Relaxed structures: Sn3N4

In Sn3N4, one N atom in 16 (site 1 of 2) was replaced by O or Ge. All runs used one cell of 28 atoms, in which the atoms and the lattice relaxed.

Sn3N4 (P63/m), relaxed in PBE (CP2K):
{"group": "P6_3/m", "cell": {"a": 8.986, "c": 3.488}, "sites": [["N", "2c", "1/3", "2/3", 0.25], ["N", "6h", 0.013, 0.6812, 0.75], ["Sn", "6h", 0.1562, 0.748, 0.25]]}

O substituting for N (site 1 of 2) in Sn3N4 (P63/m), 1 in 16, spin-polarized, relaxed in PBEsol (Quantum ESPRESSO):
{"group": "P-6", "cell": {"a": 8.839, "c": 6.917}, "sites": [["N", "1b", 0, 0, 0.5], ["N", "2h", "1/3", "2/3", 0.2501], ["N", "3j", 0.3525, 0.344, 0], ["N", "3k", 0.3653, 0.348, 0.5], ["N", "6l", 0.3251, 0.0025, 0.2504], ["O", "1a", 0, 0, 0], ["Sn", "3j", 0.2663, 0.0817, 0], ["Sn", "3k", 0.2597, 0.0815, 0.5], ["Sn", "6l", 0.0755, 0.5881, 0.2505]]}

O substituting for N (site 1 of 2) in Sn3N4 (P63/m), 1 in 16, spin-polarized, relaxed in PBE (CP2K):
{"group": "P-6", "cell": {"a": 8.992, "c": 7.02}, "sites": [["N", "1a", 0, 0, 0], ["N", "2h", "1/3", "2/3", 0.2501], ["N", "3j", 0.3709, 0.022, 0], ["N", "3k", 0.3612, 0.015, 0.5], ["N", "6l", 0.0065, 0.6837, 0.2496], ["O", "1b", 0, 0, 0.5], ["Sn", "3j", 0.2591, 0.1773, 0], ["Sn", "3k", 0.2678, 0.1847, 0.5], ["Sn", "6l", 0.0758, 0.4882, 0.2492]]}

Ge substituting for N (site 1 of 2) in Sn3N4 (P63/m), 1 in 16, spin-polarized, relaxed in PBEsol (Quantum ESPRESSO):
{"group": "P3", "cell": {"a": 9.039, "c": 6.866}, "sites": [["Ge", "1a", 0, 0, 0.7344], ["N", "1a", 0, 0, 0.0295], ["N", "1b", "1/3", "2/3", 0.3718], ["N", "1b", "1/3", "2/3", 0.8692], ["N", "3d", 0.0276, 0.3356, 0.1236], ["N", "3d", 0.3515, 0.321, 0.3651], ["N", "3d", 0.3838, 0.018, 0.6176], ["N", "3d", 0.3885, 0.3304, 0.8867], ["Sn", "3d", 0.0783, 0.487, 0.877], ["Sn", "3d", 0.0788, 0.4926, 0.3638], ["Sn", "3d", 0.2614, 0.1788, 0.1174], ["Sn", "3d", 0.3098, 0.1999, 0.6274]]}

Ge substituting for N (site 1 of 2) in Sn3N4 (P63/m), 1 in 16, spin-polarized, relaxed in r2SCAN (VASP):
{"group": "P3", "cell": {"a": 9.093, "c": 6.873}, "sites": [["Ge", "1a", 0, 0, 0.7369], ["N", "1a", 0, 0, 0.0352], ["N", "1b", "1/3", "2/3", 0.371], ["N", "1b", "1/3", "2/3", 0.8684], ["N", "3d", 0.0232, 0.3445, 0.1232], ["N", "3d", 0.3464, 0.3151, 0.3657], ["N", "3d", 0.3828, 0.3253, 0.8856], ["N", "3d", 0.3866, 0.0163, 0.6171], ["Sn", "3d", 0.0776, 0.4932, 0.8757], ["Sn", "3d", 0.0781, 0.4992, 0.3643], ["Sn", "3d", 0.2646, 0.1726, 0.1176], ["Sn", "3d", 0.308, 0.1931, 0.6273]]}

Ge substituting for N (site 1 of 2) in Sn3N4 (P63/m), 1 in 16, spin-polarized, relaxed in PBE (CP2K):
{"group": "P3", "cell": {"a": 9.233, "c": 6.986}, "sites": [["Ge", "1a", 0, 0, 0.7328], ["N", "1a", 0, 0, 0.0309], ["N", "1c", "2/3", "1/3", 0.3712], ["N", "1c", "2/3", "1/3", 0.8692], ["N", "3d", 0.0161, 0.6311, 0.6178], ["N", "3d", 0.0265, 0.3443, 0.3667], ["N", "3d", 0.0557, 0.3833, 0.8847], ["N", "3d", 0.3411, 0.3138, 0.1235], ["Sn", "3d", 0.0883, 0.2649, 0.1176], ["Sn", "3d", 0.1137, 0.3088, 0.6271], ["Sn", "3d", 0.4916, 0.4134, 0.8766], ["Sn", "3d", 0.4964, 0.4171, 0.3648]]}
